Relaxed structures: As2O3

One point defect at a time was put into a sheet of As2O3: O vacancy (site 1 of 3); O vacancy (site 2 of 3); O vacancy (site 3 of 3). The perfect cell has 20 atoms. Its lattice was held, and the atoms relaxed.

A neutral O vacancy (site 1 of 3) in a sheet of As2O3, 20-atom cell, relaxed in HSE06:
19
Lattice="-9.3127 0 0 4.6564 -8.3018 0 0 0 15.2463" pbc="T T F"
As 2.175 -7.958 6.449
O 2.279 -6.201 6.578
O -0.786 -0.087 6.766
As -2.376 -7.414 6.946
As -4.347 -3.454 6.879
As 0.468 -3.044 6.985
O -2.655 -3.983 7.059
O -7.19 -3.659 7.165
O -5.713 -0.304 7.187
O -4.993 -4.885 7.74
O -0.23 -4.379 7.949
As 2.576 -5.166 8.01
O 1.496 -8.274 8.082
As -9.053 -0.084 8.24
O -4.404 -2.374 8.31
O 0.553 -1.843 8.313
O -2.013 -6.342 8.354
As -1.894 -4.586 8.568
As -4.709 -0.663 8.634

A neutral O vacancy (site 1 of 3) in a sheet of As2O3, 20-atom cell, relaxed in PBEsol:
19
Lattice="-9.14 0 0 4.57 -8.2158 0 0 0 15.2463" pbc="T T F"
As 1.995 -7.828 6.424
O 2.213 -6.06 6.541
O -0.881 -0.156 6.683
As -4.244 -3.49 6.84
As -2.366 -7.31 6.879
O -2.518 -4.004 6.972
As 0.536 -2.965 7.076
O -5.709 -0.413 7.077
O -6.92 -3.543 7.347
O -4.799 -4.933 7.796
O -0.13 -4.333 8.049
O 1.35 -8.049 8.106
As 2.564 -5.162 8.078
As -4.418 -8.199 8.18
O -4.205 -2.361 8.25
O -1.896 -6.347 8.356
O 0.519 -1.736 8.407
As -1.849 -4.566 8.562
As -4.73 -0.689 8.588

A neutral O vacancy (site 1 of 3) in a sheet of As2O3, 20-atom cell, relaxed in r2SCAN:
19
Lattice="-9.2448 0 0 4.6224 -8.138 0 0 0 15.2463" pbc="T T F"
As 2.044 -7.797 6.455
O 2.236 -6.039 6.56
As -4.261 -3.402 6.83
O -0.894 -0.157 6.771
As -2.415 -7.236 6.93
O -2.548 -3.877 7.011
As 0.572 -2.953 7.009
O -5.79 -0.379 7.159
O -7.009 -3.524 7.295
O -4.85 -4.88 7.681
O -0.14 -4.334 7.907
As 2.647 -5.101 8.042
O 1.354 -8.018 8.106
As -9.079 -0.03 8.238
O -4.344 -2.356 8.291
O -1.969 -6.226 8.369
O 0.523 -1.781 8.377
As -1.81 -4.463 8.548
As -4.784 -0.673 8.632

A neutral O vacancy (site 2 of 3) in a sheet of As2O3, 20-atom cell, relaxed in HSE06:
19
Lattice="-9.3127 0 0 4.6564 -8.3018 0 0 0 15.2463" pbc="T T F"
As -2.3 -7.799 6.524
As 2.304 -7.818 6.478
O -0.8 -0.361 6.703
O 2.756 -6.122 6.752
As 0.408 -3.308 6.915
O -2.119 -6.095 6.957
O -5.329 -0.076 6.954
As -4.358 -3.152 7.228
O -7.225 -3.613 7.47
O -2.633 -3.547 7.45
O -7.754 -0.159 7.993
O 1.666 -8.136 8.123
As 2.706 -5.113 8.235
O -4.919 -4.568 8.16
O -0.316 -4.404 8.168
As 0.008 -1.05 8.16
As -1.995 -4.957 8.343
O -4.501 -2.026 8.616
As -4.648 -0.272 8.606

A neutral O vacancy (site 2 of 3) in a sheet of As2O3, 20-atom cell, relaxed in PBEsol:
19
Lattice="-9.14 0 0 4.57 -8.2158 0 0 0 15.2463" pbc="T T F"
As 2.189 -7.681 6.432
As -2.381 -7.742 6.494
O -0.91 -0.494 6.605
O 2.848 -6.035 6.704
O -2.139 -6.017 6.882
As 0.432 -3.332 6.904
O -5.309 -0.156 6.893
As -4.196 -3.07 7.297
O -6.996 -3.525 7.482
O -2.441 -3.445 7.561
O -7.733 -0.118 8.021
O 1.571 -7.887 8.123
As -0.126 -1.095 8.134
As 2.719 -5.074 8.24
O -4.711 -4.517 8.241
O -0.189 -4.513 8.167
As -1.914 -4.978 8.36
As -4.657 -0.196 8.588
O -4.382 -1.948 8.707

A neutral O vacancy (site 2 of 3) in a sheet of As2O3, 20-atom cell, relaxed in r2SCAN:
19
Lattice="-9.2448 0 0 4.6224 -8.138 0 0 0 15.2463" pbc="T T F"
As 2.246 -7.63 6.415
As -2.389 -7.643 6.481
O -0.89 -0.462 6.621
O 2.847 -5.982 6.729
O -2.208 -5.927 6.899
As 0.469 -3.315 6.904
O -5.374 -0.083 6.907
As -4.228 -3.056 7.295
O -7.099 -3.507 7.536
O -2.497 -3.397 7.638
O -7.803 -0.127 7.977
O 1.595 -7.899 8.069
O -0.215 -4.478 8.135
As -0.089 -1.077 8.125
O -4.784 -4.485 8.217
As 2.768 -5.037 8.263
As -1.922 -4.927 8.378
As -4.688 -0.179 8.573
O -4.502 -1.932 8.672
